Relaxed structures: ScInN2

A uniaxial stress strained ScInN2 along [110]. Positive strain is tensile. Indices refer to the conventional cell of the ordered crystal (P4/mmm). On the cubic axes of the simpler crystal in which Sc and In aren't told apart, [110] is of the type <100>. The atoms and the rest of the lattice relaxed, so that the only stress is the imposed one.

ScInN2 (P4/mmm), relaxed in LAK (VASP):
{"group": "P4/mmm", "cell": {"a": 3.261, "c": 4.657}, "sites": [["In", "1d", 0.5, 0.5, 0.5], ["N", "1b", 0, 0, 0.5], ["N", "1c", 0.5, 0.5, 0], ["Sc", "1a", 0, 0, 0]]}

ScInN2 (P4/mmm), relaxed in LDA (CP2K):
{"group": "P4/mmm", "cell": {"a": 3.199, "c": 4.571}, "sites": [["In", "1d", 0.5, 0.5, 0.5], ["N", "1b", 0, 0, 0.5], ["N", "1c", 0.5, 0.5, 0], ["Sc", "1a", 0, 0, 0]]}

ScInN2 (P4/mmm), -1% uniaxial strain along [110], relaxed in r2SCAN (VASP):
{"group": "Cmmm", "cell": {"a": 4.533, "b": 4.592, "c": 4.638}, "sites": [["In", "2c", 0, 0.5, 0.5], ["N", "2b", 0, 0.5, 0], ["N", "2d", 0, 0, 0.5], ["Sc", "2a", 0, 0, 0]]}

ScInN2 (P4/mmm), -1% uniaxial strain along [110], relaxed in LAK (VASP):
{"group": "Cmmm", "cell": {"a": 4.566, "b": 4.622, "c": 4.673}, "sites": [["In", "2c", 0, 0.5, 0.5], ["N", "2b", 0, 0.5, 0], ["N", "2d", 0, 0, 0.5], ["Sc", "2a", 0, 0, 0]]}

ScInN2 (P4/mmm), -1% uniaxial strain along [110], relaxed in LDA (CP2K):
{"group": "Cmmm", "cell": {"a": 4.478, "b": 4.535, "c": 4.585}, "sites": [["In", "2c", 0, 0.5, 0.5], ["N", "2b", 0, 0.5, 0], ["N", "2d", 0, 0, 0.5], ["Sc", "2a", 0, 0, 0]]}

ScInN2 (P4/mmm), -0.5% uniaxial strain along [110], relaxed in r2SCAN (VASP):
{"group": "Cmmm", "cell": {"a": 4.556, "b": 4.586, "c": 4.631}, "sites": [["In", "2c", 0, 0.5, 0.5], ["N", "2b", 0, 0.5, 0], ["N", "2d", 0, 0, 0.5], ["Sc", "2a", 0, 0, 0]]}

ScInN2 (P4/mmm), -0.5% uniaxial strain along [110], relaxed in PBEsol (VASP):
{"group": "Cmmm", "cell": {"a": 4.531, "b": 4.559, "c": 4.614}, "sites": [["In", "2c", 0, 0.5, 0.5], ["N", "2b", 0, 0.5, 0], ["N", "2d", 0, 0, 0.5], ["Sc", "2a", 0, 0, 0]]}

ScInN2 (P4/mmm), -0.5% uniaxial strain along [110], relaxed in LAK (VASP):
{"group": "Cmmm", "cell": {"a": 4.589, "b": 4.616, "c": 4.665}, "sites": [["In", "2c", 0, 0.5, 0.5], ["N", "2b", 0, 0.5, 0], ["N", "2d", 0, 0, 0.5], ["Sc", "2a", 0, 0, 0]]}

ScInN2 (P4/mmm), -0.5% uniaxial strain along [110], relaxed in LDA (CP2K):
{"group": "Cmmm", "cell": {"a": 4.501, "b": 4.529, "c": 4.578}, "sites": [["In", "2c", 0, 0.5, 0.5], ["N", "2b", 0, 0.5, 0], ["N", "2d", 0, 0, 0.5], ["Sc", "2a", 0, 0, 0]]}

ScInN2 (P4/mmm), +0.5% uniaxial strain along [110], relaxed in r2SCAN (VASP):
{"group": "Cmmm", "cell": {"a": 4.574, "b": 4.602, "c": 4.617}, "sites": [["In", "2d", 0, 0, 0.5], ["N", "2a", 0, 0, 0], ["N", "2c", 0, 0.5, 0.5], ["Sc", "2b", 0, 0.5, 0]]}

ScInN2 (P4/mmm), +0.5% uniaxial strain along [110], relaxed in PBEsol (VASP):
{"group": "Cmmm", "cell": {"a": 4.548, "b": 4.576, "c": 4.6}, "sites": [["In", "2d", 0, 0, 0.5], ["N", "2a", 0, 0, 0], ["N", "2c", 0, 0.5, 0.5], ["Sc", "2b", 0, 0.5, 0]]}

ScInN2 (P4/mmm), +0.5% uniaxial strain along [110], relaxed in LAK (VASP):
{"group": "Cmmm", "cell": {"a": 4.604, "b": 4.635, "c": 4.651}, "sites": [["In", "2d", 0, 0, 0.5], ["N", "2a", 0, 0, 0], ["N", "2c", 0, 0.5, 0.5], ["Sc", "2b", 0, 0.5, 0]]}

ScInN2 (P4/mmm), +0.5% uniaxial strain along [110], relaxed in LDA (CP2K):
{"group": "Cmmm", "cell": {"a": 4.518, "b": 4.546, "c": 4.564}, "sites": [["In", "2d", 0, 0, 0.5], ["N", "2a", 0, 0, 0], ["N", "2c", 0, 0.5, 0.5], ["Sc", "2b", 0, 0.5, 0]]}

ScInN2 (P4/mmm), +1% uniaxial strain along [110], relaxed in r2SCAN (VASP):
{"group": "Cmmm", "cell": {"a": 4.568, "b": 4.625, "c": 4.61}, "sites": [["In", "2d", 0, 0, 0.5], ["N", "2a", 0, 0, 0], ["N", "2c", 0, 0.5, 0.5], ["Sc", "2b", 0, 0.5, 0]]}

ScInN2 (P4/mmm), +1% uniaxial strain along [110], relaxed in PBEsol (VASP):
{"group": "Cmmm", "cell": {"a": 4.542, "b": 4.599, "c": 4.593}, "sites": [["In", "2d", 0, 0, 0.5], ["N", "2a", 0, 0, 0], ["N", "2c", 0, 0.5, 0.5], ["Sc", "2b", 0, 0.5, 0]]}

ScInN2 (P4/mmm), +1% uniaxial strain along [110], relaxed in LAK (VASP):
{"group": "Cmmm", "cell": {"a": 4.598, "b": 4.658, "c": 4.644}, "sites": [["In", "2d", 0, 0, 0.5], ["N", "2a", 0, 0, 0], ["N", "2c", 0, 0.5, 0.5], ["Sc", "2b", 0, 0.5, 0]]}

ScInN2 (P4/mmm), +1% uniaxial strain along [110], relaxed in LDA (CP2K):
{"group": "Cmmm", "cell": {"a": 4.512, "b": 4.569, "c": 4.558}, "sites": [["In", "2d", 0, 0, 0.5], ["N", "2a", 0, 0, 0], ["N", "2c", 0, 0.5, 0.5], ["Sc", "2b", 0, 0.5, 0]]}

ScInN2 (P4/mmm), +1% uniaxial strain along [110], other dimensions held, relaxed in r2SCAN (VASP):
{"group": "Cmmm", "cell": {"a": 4.579, "b": 4.625, "c": 4.624}, "sites": [["In", "2d", 0, 0, 0.5], ["N", "2a", 0, 0, 0], ["N", "2c", 0, 0.5, 0.5], ["Sc", "2b", 0, 0.5, 0]]}

ScInN2 (P4/mmm), +1% uniaxial strain along [110], other dimensions held, relaxed in PBEsol (VASP):
{"group": "Cmmm", "cell": {"a": 4.553, "b": 4.599, "c": 4.607}, "sites": [["In", "2d", 0, 0, 0.5], ["N", "2a", 0, 0, 0], ["N", "2c", 0, 0.5, 0.5], ["Sc", "2b", 0, 0.5, 0]]}

ScInN2 (P4/mmm), +1% uniaxial strain along [110], other dimensions held, relaxed in LAK (VASP):
{"group": "Cmmm", "cell": {"a": 4.612, "b": 4.658, "c": 4.657}, "sites": [["In", "2d", 0, 0, 0.5], ["N", "2a", 0, 0, 0], ["N", "2c", 0, 0.5, 0.5], ["Sc", "2b", 0, 0.5, 0]]}

ScInN2 (P4/mmm), +1% uniaxial strain along [110], other dimensions held, relaxed in LDA (CP2K):
{"group": "Cmmm", "cell": {"a": 4.523, "b": 4.569, "c": 4.571}, "sites": [["In", "2d", 0, 0, 0.5], ["N", "2a", 0, 0, 0], ["N", "2c", 0, 0.5, 0.5], ["Sc", "2b", 0, 0.5, 0]]}
